Relaxed structures: Co7Cu3

The amount of Ni in Co7Cu3 was varied, by putting it in place of one Co atom (site 7 of 7) in cells of 40 and 10 atoms. In each cell the atoms and the lattice relaxed.

Co7Cu3 (P3m1), spin-polarized, relaxed in PBEsol:
{"group": "P3m1", "cell": {"a": 2.466, "c": 20.223}, "sites": [["Co", "1a", 0, 0, 0.1477], ["Co", "1a", 0, 0, 0.5539], ["Co", "1a", 0, 0, 0.9514], ["Co", "1c", "2/3", "1/3", 0.0496], ["Co", "1c", "2/3", "1/3", 0.2437], ["Co", "1c", "2/3", "1/3", 0.6487], ["Co", "1c", "2/3", "1/3", 0.8555], ["Cu", "1a", 0, 0, 0.3467], ["Cu", "1a", 0, 0, 0.7522], ["Cu", "1c", "2/3", "1/3", 0.4506]]}

Ni substituting for Co (site 7 of 7) in Co7Cu3 (P3m1), 3.57% Ni, spin-polarized, relaxed in PBEsol:
{"group": "P3m1", "cell": {"a": 4.934, "c": 20.226}, "sites": [["Co", "1a", 0, 0, 0.1484], ["Co", "1a", 0, 0, 0.5539], ["Co", "1b", "1/3", "2/3", 0.0495], ["Co", "1b", "1/3", "2/3", 0.2438], ["Co", "1b", "1/3", "2/3", 0.6488], ["Co", "1b", "1/3", "2/3", 0.8557], ["Co", "3d", 0.0001, 0.5, 0.5539], ["Co", "3d", 0.3327, 0.1663, 0.0496], ["Co", "3d", 0.3333, 0.1667, 0.6486], ["Co", "3d", 0.3335, 0.1667, 0.2437], ["Co", "3d", 0.3341, 0.167, 0.8553], ["Co", "3d", 0.5, 0, 0.1476], ["Co", "3d", 0.5006, 0.0012, 0.9516], ["Cu", "1a", 0, 0, 0.3467], ["Cu", "1a", 0, 0, 0.7521], ["Cu", "1b", "1/3", "2/3", 0.4506], ["Cu", "3d", 0.0001, 0.5, 0.7522], ["Cu", "3d", 0.3334, 0.1667, 0.4506], ["Cu", "3d", 0.5, 0, 0.3467], ["Ni", "1a", 0, 0, 0.9519]]}

Ni substituting for Co (site 7 of 7) in Co7Cu3 (P3m1), 14.3% Ni, spin-polarized, relaxed in PBEsol:
10
Lattice="2.4663 0 0 -1.2332 2.1359 0 0 0 20.2673" pbc="T T T"
Co 1.233 0.712 1.016
Co 0 0 3.002
Co 1.233 0.712 4.948
Cu 0 0 7.031
Cu 1.233 0.712 9.133
Co 0 0 11.222
Co 1.233 0.712 13.14
Cu 0 0 15.233
Co 1.233 0.712 17.318
Ni 0 0 19.294
